Crystal record: Ta2Mo4C3 (Cm)

Ta2Mo4C3 was built from Ta2Mo4C3 (C2/m; itself made from Mo2C by substitution) by rearranging the Mo and Ta atoms into a pattern of space group Cm.

We optimised the atoms and lattice with plane-wave r2SCAN in VASP, keeping the symmetry. For comparison we relaxed it with the machine-learned potential PET-OMat-S.

Computing times, on virtual CPUs of a shared Intel Xeon server
Method | k-points | One run
r2SCAN (VASP) | 12×12×5 | not given
r2SCAN (GPAW) | 12×12×5 | 11 min on 8 CPUs
PET-OMat-S | n/a | under 1 s on 1 CPU
One run is the wall time to compute the 9-atom cell from scratch, at fixed geometry with those k-points, plus any analysis of its bands, orbitals and charges, which differs between methods.

The formation energy's elemental references include diamond-cubic C. The density of states is a broadened average over interpolated bands, and can be 20% or more from the value at the Fermi level itself. The k-mesh alone can make changes of about 3% in the density of states, so its trend here is hardly resolved.

The crystal is monoclinic (Cm). Its primitive cell in POSCAR format:
Ta2Mo4C3
1.0
5.4217 -1.5393 -0.0239
5.421 1.5418 -0.0251
-1.4518 0.0024 6.9837
C Mo Ta
3 4 2
Direct
0.165 0.165 0.8331
0.4989 0.4989 0.4994
0.8324 0.8324 0.1668
0.6382 0.6382 0.0249
0.693 0.693 0.6395
0.3054 0.3054 0.3607
0.9743 0.9743 0.6914
0.3626 0.3626 0.9668
0.0322 0.0322 0.3039

Method | Formation energy (eV/atom) | Volume per atom (Å³) | Bulk modulus (GPa) | Density of states at E_F (states/eV per atom)
r2SCAN | −0.328 | 12.95 | n/a | 0.41
PET-OMat-S | −0.315 | 13.05 | 249 | n/a

It has no band gap in r2SCAN, and the states at the Fermi level are mainly Mo d.

At 0 K, PET-OMat-S finds no imaginary vibration in a supercell of 72 atoms.